Relaxed structures: LiBaBi

In LiBaBi, one Bi atom in 8 was replaced by S, Sn or Sb. All runs used one cell of 24 atoms, in which the atoms and the lattice relaxed.

LiBaBi (P63/mmc), relaxed in OFR2 (VASP):
{"group": "P6_3/mmc", "cell": {"a": 4.956, "c": 9.108}, "sites": [["Ba", "2a", 0, 0, 0], ["Bi", "2c", "1/3", "2/3", 0.25], ["Li", "2d", "1/3", "2/3", 0.75]]}

S substituting for Bi in LiBaBi (P63/mmc), 1 in 8, relaxed in r2SCAN (our DFT code) (doubtful):
{"group": "P-6m2", "cell": {"a": 9.881, "c": 9.233}, "sites": [["Ba", "2h", "1/3", "2/3", 0.2527], ["Ba", "6n", 0.3326, 0.1663, 0.2489], ["Bi", "1a", 0, 0, 0], ["Bi", "3j", 0.5012, 0.0025, 0], ["Bi", "3k", 0.1664, 0.3328, 0.5], ["Li", "1b", 0, 0, 0.5], ["Li", "1e", "2/3", "1/3", 0], ["Li", "3j", 0.1667, 0.3333, 0], ["Li", "3k", 0.5122, 0.0243, 0.5], ["S", "1f", "2/3", "1/3", 0.5]]}

S substituting for Bi in LiBaBi (P63/mmc), 1 in 8, relaxed in PBEsol (our DFT code):
{"group": "P-6m2", "cell": {"a": 9.808, "c": 8.963}, "sites": [["Ba", "2h", "1/3", "2/3", 0.2523], ["Ba", "6n", 0.3338, 0.1669, 0.2498], ["Bi", "1a", 0, 0, 0], ["Bi", "3j", 0.5012, 0.0024, 0], ["Bi", "3k", 0.1666, 0.3332, 0.5], ["Li", "1b", 0, 0, 0.5], ["Li", "1e", "2/3", "1/3", 0], ["Li", "3j", 0.1664, 0.3328, 0], ["Li", "3k", 0.5122, 0.0245, 0.5], ["S", "1f", "2/3", "1/3", 0.5]]}

S substituting for Bi in LiBaBi (P63/mmc), 1 in 8, relaxed in WC (SIESTA):
{"group": "P-6m2", "cell": {"a": 9.888, "c": 8.877}, "sites": [["Ba", "2h", "1/3", "2/3", 0.252], ["Ba", "6n", 0.3342, 0.1671, 0.2502], ["Bi", "1a", 0, 0, 0], ["Bi", "3j", 0.5012, 0.0024, 0], ["Bi", "3k", 0.1667, 0.3334, 0.5], ["Li", "1b", 0, 0, 0.5], ["Li", "1e", "2/3", "1/3", 0], ["Li", "3j", 0.1662, 0.3325, 0], ["Li", "3k", 0.5117, 0.0235, 0.5], ["S", "1f", "2/3", "1/3", 0.5]]}

Sn substituting for Bi in LiBaBi (P63/mmc), 1 in 8, relaxed in r2SCAN (our DFT code) (doubtful):
{"group": "P-6m2", "cell": {"a": 10.042, "c": 9.235}, "sites": [["Ba", "2h", "1/3", "2/3", 0.2505], ["Ba", "6n", 0.3346, 0.1673, 0.2515], ["Bi", "1a", 0, 0, 0], ["Bi", "3j", 0.5001, 0.0003, 0], ["Bi", "3k", 0.1668, 0.3337, 0.5], ["Li", "1b", 0, 0, 0.5], ["Li", "1e", "2/3", "1/3", 0], ["Li", "3j", 0.1667, 0.3333, 0], ["Li", "3k", 0.5011, 0.0022, 0.5], ["Sn", "1f", "2/3", "1/3", 0.5]]}

Sn substituting for Bi in LiBaBi (P63/mmc), 1 in 8, relaxed in PBEsol (our DFT code):
{"group": "P-6m2", "cell": {"a": 9.972, "c": 8.951}, "sites": [["Ba", "2h", "1/3", "2/3", 0.2505], ["Ba", "6n", 0.3348, 0.1674, 0.2516], ["Bi", "1a", 0, 0, 0], ["Bi", "3j", 0.5002, 0.0005, 0], ["Bi", "3k", 0.1669, 0.3339, 0.5], ["Li", "1b", 0, 0, 0.5], ["Li", "1e", "2/3", "1/3", 0], ["Li", "3j", 0.1667, 0.3333, 0], ["Li", "3k", 0.5013, 0.0026, 0.5], ["Sn", "1f", "2/3", "1/3", 0.5]]}

Sn substituting for Bi in LiBaBi (P63/mmc), 1 in 8, relaxed in WC (SIESTA):
{"group": "P-6m2", "cell": {"a": 10.039, "c": 8.876}, "sites": [["Ba", "2h", "1/3", "2/3", 0.2505], ["Ba", "6n", 0.3347, 0.1674, 0.2518], ["Bi", "1a", 0, 0, 0], ["Bi", "3j", 0.5003, 0.0005, 0], ["Bi", "3k", 0.1671, 0.3341, 0.5], ["Li", "1b", 0, 0, 0.5], ["Li", "1e", "2/3", "1/3", 0], ["Li", "3j", 0.1666, 0.3332, 0], ["Li", "3k", 0.5017, 0.0033, 0.5], ["Sn", "1f", "2/3", "1/3", 0.5]]}

Sb substituting for Bi in LiBaBi (P63/mmc), 1 in 8, relaxed in r2SCAN (our DFT code):
{"group": "P-6m2", "cell": {"a": 10.001, "c": 9.266}, "sites": [["Ba", "2h", "1/3", "2/3", 0.2505], ["Ba", "6n", 0.3345, 0.1673, 0.2507], ["Bi", "1a", 0, 0, 0], ["Bi", "3j", 0.5001, 0.0002, 0], ["Bi", "3k", 0.1668, 0.3336, 0.5], ["Li", "1b", 0, 0, 0.5], ["Li", "1e", "2/3", "1/3", 0], ["Li", "3j", 0.1664, 0.3328, 0], ["Li", "3k", 0.5021, 0.0043, 0.5], ["Sb", "1f", "2/3", "1/3", 0.5]]}

Sb substituting for Bi in LiBaBi (P63/mmc), 1 in 8, relaxed in PBEsol (our DFT code):
{"group": "P-6m2", "cell": {"a": 9.922, "c": 9.003}, "sites": [["Ba", "2h", "1/3", "2/3", 0.2505], ["Ba", "6n", 0.3347, 0.1674, 0.2509], ["Bi", "1a", 0, 0, 0], ["Bi", "3j", 0.5001, 0.0001, 0], ["Bi", "3k", 0.1668, 0.3336, 0.5], ["Li", "1b", 0, 0, 0.5], ["Li", "1e", "2/3", "1/3", 0], ["Li", "3j", 0.1664, 0.3328, 0], ["Li", "3k", 0.5022, 0.0043, 0.5], ["Sb", "1f", "2/3", "1/3", 0.5]]}

Sb substituting for Bi in LiBaBi (P63/mmc), 1 in 8, relaxed in WC (SIESTA):
{"group": "P-6m2", "cell": {"a": 9.983, "c": 8.953}, "sites": [["Ba", "2h", "1/3", "2/3", 0.2505], ["Ba", "6n", 0.3346, 0.1673, 0.2508], ["Bi", "1a", 0, 0, 0], ["Bi", "3j", 0.5001, 0.0001, 0], ["Bi", "3k", 0.1668, 0.3337, 0.5], ["Li", "1b", 0, 0, 0.5], ["Li", "1e", "2/3", "1/3", 0], ["Li", "3j", 0.1664, 0.3328, 0], ["Li", "3k", 0.502, 0.0041, 0.5], ["Sb", "1f", "2/3", "1/3", 0.5]]}
